KYCl2Br2 (R3m)

KYCl2Br2 was derived from RbYCl2Br2 (R3m; itself made from BaCl2 by substitution) by replacing Rb by K.

Method
r2SCAN: meta-GGA DFT (VASP), gave the structure
HSE06@PBE: hybrid DFT (GPAW), at the r2SCAN geometry
PBEsol: plane-wave DFT (VASP), relaxed for itself
PET-OMat-S: machine-learned potential, relaxed for itself

Computing times, on virtual CPUs of a shared Intel Xeon server
Method | k-points | One run
r2SCAN (VASP) | 6×6×6 | not given
PBEsol (VASP) | 6×6×6 | not given
HSE06@PBE (GPAW) | 3×3×3 | 2.3 min on 2 CPUs
PET-OMat-S | n/a | under 1 s on 1 CPU
One run is the wall time to compute the 6-atom cell from scratch, at fixed geometry with those k-points, plus any analysis of its bands, orbitals and charges, which differs between methods.

A machine-learned potential finds that this structure, once disturbed, distorts and gains at least 37 meV per atom. The formation energy's elemental references include the Br2 molecule.

Properties
Property | r2SCAN | HSE06@PBE | PBEsol | PET-OMat-S
Band gap (eV) | 4.55 | 5.56 | 4.00 | n/a
Formation energy (eV/atom) | −2.298 | n/a | −2.059 | −2.123
Volume per atom (Å³) | 30.52 | n/a | 29.66 | 31.51
Harmonic-mean hole mass (m_e) | 1.18 | n/a | 1.05 | n/a

In r2SCAN the gap is indirect; the valence edge is mainly Br p and Cl p; the conduction edge is mainly Y d.

Stability
At 0 K, PET-OMat-S finds it unstable against strain.

Structure
data_KYCl2Br2
_symmetry_space_group_name_H-M 'R3m'
_symmetry_Int_Tables_number 160
_cell_length_a 5.062
_cell_length_b 5.062
_cell_length_c 24.75
_cell_angle_alpha 90
_cell_angle_beta 90
_cell_angle_gamma 120
loop_
_atom_site_label
_atom_site_fract_x
_atom_site_fract_y
_atom_site_fract_z
Cl1 0 0 0.145
Cl2 0 0 0.6074
Br1 0 0 0.3898
Br2 0 0 0.8595
K1 0 0 0.9968
Y1 0 0 0.5016

K has 4 Br at 3.27 to 3.40 and 4 Cl at 3.24 to 3.67 Å; Y has 4 Br at 2.77 to 2.99 and 4 Cl at 2.62 to 2.98 Å.